Pd2TeSe3 (Pc)

The starting structure is that of PdSe2 (Pbca), with 1/4 of the Se replaced by Te in one ordered arrangement.

Quantum ESPRESSO relaxed the cell in rev-vdW-DF2, with GBRV 1.5 ultrasoft PBE pseudopotentials, cutoffs of 40 Ry for the orbitals and 320 Ry for the density, and Gaussian smearing of 0.1 eV.

Computing times, on virtual CPUs of a shared server
Method | k-points | One run
rev-vdW-DF2 (Quantum ESPRESSO) | 5×5×5 | 3.5 min on 8 CPUs
r2SCAN+rVV10 (VASP) | 5×5×5 | not given
One run is the wall time to compute the 12-atom cell from scratch, at fixed geometry with those k-points, plus any analysis of its bands, orbitals and charges, which differs between methods.

The density of states is a broadened average over interpolated bands, and can be 20% or more from the value at the Fermi level itself.

data_Pd2TeSe3
_symmetry_space_group_name_H-M 'Pc'
_symmetry_Int_Tables_number 7
_cell_length_a 6.375
_cell_length_b 6.313
_cell_length_c 6.376
_cell_angle_alpha 90
_cell_angle_beta 90.54
_cell_angle_gamma 90
loop_
_atom_site_label
_atom_site_fract_x
_atom_site_fract_y
_atom_site_fract_z
Se1 0.8882 0.1361 0.613
Se2 0.6215 0.3679 0.1203
Se3 0.1106 0.3662 0.3883
Pd1 0.993 0.2534 0.006
Pd2 0.5095 0.2616 0.4961
Te1 0.3772 0.1296 0.8763

Formation energy (eV/atom): rev-vdW-DF2 gives −0.248
Volume per atom (Å³): rev-vdW-DF2 gives 21.38
Density of states within 0.4 eV of E_F (states/eV per atom): rev-vdW-DF2 gives 0.58

It has no band gap in rev-vdW-DF2, and the states at the Fermi level are mainly Se p and Pd d.